Relaxed structures: Ir5RhAl6

One point defect at a time was put into Ir5RhAl6: Rh-on-Ir antisite (site 2 of 3); N interstitial. The perfect cell has 36 atoms. Its lattice was held, and the atoms relaxed.

A neutral Rh-on-Ir antisite (site 2 of 3) in Ir5RhAl6 (Cmmm), 36-atom cell, relaxed in r2SCAN:
36
Lattice="-4.232 0 5.9723 2.116 -6.3494 5.9723 2.116 6.3494 5.9723" pbc="T T T"
Ir 0 -0.002 2.986
Al -0.007 -2.11 4.491
Al -2.116 -0.007 4.491
Al 0.001 2.108 4.485
Rh -2.116 -2.116 5.972
Ir 2.115 -2.115 5.978
Rh -4.231 -0.001 5.972
Rh -0.001 -0.001 5.972
Ir -2.116 2.113 5.972
Al 2.115 -4.241 7.46
Al -0.008 -2.11 7.457
Al -2.116 -0.007 7.453
Al 2.114 0.001 7.457
Al 0.001 2.109 7.458
Al 2.123 4.24 7.454
Ir -0.001 -4.233 8.959
Ir -2.117 -2.117 8.963
Ir 2.116 -2.118 8.958
Ir -0.001 0.001 8.959
Ir -2.115 2.117 8.958
Ir 2.116 2.118 8.958
Ir 0.001 4.232 8.954
Al -2.117 -4.24 10.459
Al -0.001 -2.11 10.458
Al -2.117 0 10.463
Al 2.118 0.001 10.46
Al 0 2.118 10.462
Al -2.108 4.24 10.46
Ir 2.117 -2.115 11.939
Rh 0 0.001 11.945
Ir -2.115 2.117 11.945
Ir 2.115 2.117 11.944
Al 0.001 -2.11 13.431
Al 2.117 0 13.426
Al 0 2.118 13.428
Ir 0.001 0.001 14.93

A neutral Rh-on-Ir antisite (site 2 of 3) in Ir5RhAl6 (Cmmm), 36-atom cell, relaxed in PBEsol:
36
Lattice="-4.2276 0 5.962 2.1138 -6.3413 5.962 2.1138 6.3413 5.962" pbc="T T T"
Ir 0 -0.002 2.981
Al -0.008 -2.106 4.484
Al -2.113 -0.008 4.485
Al 0.001 2.104 4.477
Ir -0.001 -4.227 5.962
Rh -2.114 -2.114 5.962
Ir 2.113 -2.114 5.968
Rh -4.227 0 5.962
Rh -0.001 0 5.962
Ir -2.114 2.111 5.962
Al 2.113 -4.237 7.447
Al -0.009 -2.106 7.444
Al -2.114 -0.008 7.439
Al 2.112 0.001 7.443
Al 0.001 2.106 7.445
Al 2.122 4.235 7.44
Ir -0.001 -4.227 8.943
Ir -2.115 -2.114 8.948
Ir 2.114 -2.115 8.943
Ir -0.001 0.001 8.944
Ir -2.113 2.114 8.942
Ir 2.114 2.116 8.943
Ir 0.002 4.227 8.938
Al -2.115 -4.235 10.441
Al -0.001 -2.106 10.44
Al -2.115 0 10.446
Al 2.115 0.001 10.443
Al 0 2.115 10.444
Al -2.105 4.235 10.442
Ir 2.115 -2.114 11.918
Rh 0 0.002 11.924
Ir -2.113 2.114 11.924
Al 0.001 -2.106 13.407
Al 2.115 0 13.402
Al 0 2.115 13.404
Ir 0.001 0.001 14.904

A neutral N interstitial in Ir5RhAl6 (Cmmm), 36-atom cell, relaxed in r2SCAN:
37
Lattice="-4.232 0 5.9723 2.116 -6.3494 5.9723 2.116 6.3494 5.9723" pbc="T T T"
Ir -0.049 0.016 2.979
Al -2.153 0.03 4.263
Al -0.015 -2.13 4.448
Al -0.065 2.107 4.52
Rh 1.916 -6.152 5.976
Ir 2.061 -2.107 5.978
N -2.492 -0.339 5.976
Rh 0.005 -0.047 5.978
Ir 2.054 2.118 5.967
Al 2.055 0.002 7.443
Al -0.065 2.102 7.426
Al 2.093 4.265 7.419
Al 2.042 -4.189 7.491
Al -0.009 -2.121 7.48
Al -2.126 0.059 7.677
Ir 2.058 2.12 8.926
Ir -0.037 4.219 8.942
Ir -0.055 -4.208 8.966
Ir -2.15 -2.12 8.953
Ir 2.079 -2.103 8.977
Ir -0.031 0.004 8.978
Ir -2.167 2.154 8.986
Al -2.203 -4.2 10.434
Al -0.044 2.091 10.45
Al -0.044 -2.101 10.473
Al -2.177 0.003 10.488
Al 2.063 0.014 10.471
Al -2.133 4.277 10.501
Ir 2.08 -2.116 11.94
Rh -0.068 -0.012 11.94
Ir 2.043 2.099 11.942
Ir 0.102 4.056 11.941
Ir -0.097 -4.139 11.955
Al -0.043 -2.097 13.431
Al 2.045 0 13.401
Al -0.053 2.087 13.428
Ir -0.071 0.008 14.918

A neutral N interstitial in Ir5RhAl6 (Cmmm), 36-atom cell, relaxed in PBEsol:
37
Lattice="-4.2276 0 5.962 2.1138 -6.3413 5.962 2.1138 6.3413 5.962" pbc="T T T"
Ir -0.048 0.021 2.972
Al -2.137 0.041 4.285
Al -0.012 -2.121 4.44
Al -0.06 2.107 4.515
Ir 2.063 -2.099 5.969
N -2.573 -0.419 5.967
Rh 0 -0.043 5.967
Ir 2.058 2.121 5.955
Al 2.056 0.006 7.43
Al -0.061 2.104 7.411
Al 2.1 4.271 7.403
Al 2.044 -4.183 7.477
Al -0.007 -2.116 7.465
Al -2.118 0.071 7.636
Ir -2.144 -2.116 8.934
Ir 2.059 2.121 8.907
Ir -0.032 4.215 8.928
Ir -0.052 -4.2 8.954
Ir 2.08 -2.099 8.963
Ir -0.032 0.004 8.957
Ir -2.163 2.154 8.97
Al -2.196 -4.194 10.419
Al 2.051 0.019 10.448
Al -0.039 2.08 10.424
Al -0.042 -2.095 10.453
Al -2.175 0.005 10.463
Al -2.12 4.281 10.485
Ir -0.092 -4.137 11.935
Ir 2.083 -2.106 11.919
Rh -0.068 -0.012 11.917
Rh 4.001 0.192 11.93
Ir 2.05 2.101 11.923
Ir 0.107 4.025 11.92
Al -0.038 -2.09 13.412
Al 2.033 0.004 13.39
Al -0.047 2.075 13.411
Ir -0.071 0.011 14.899
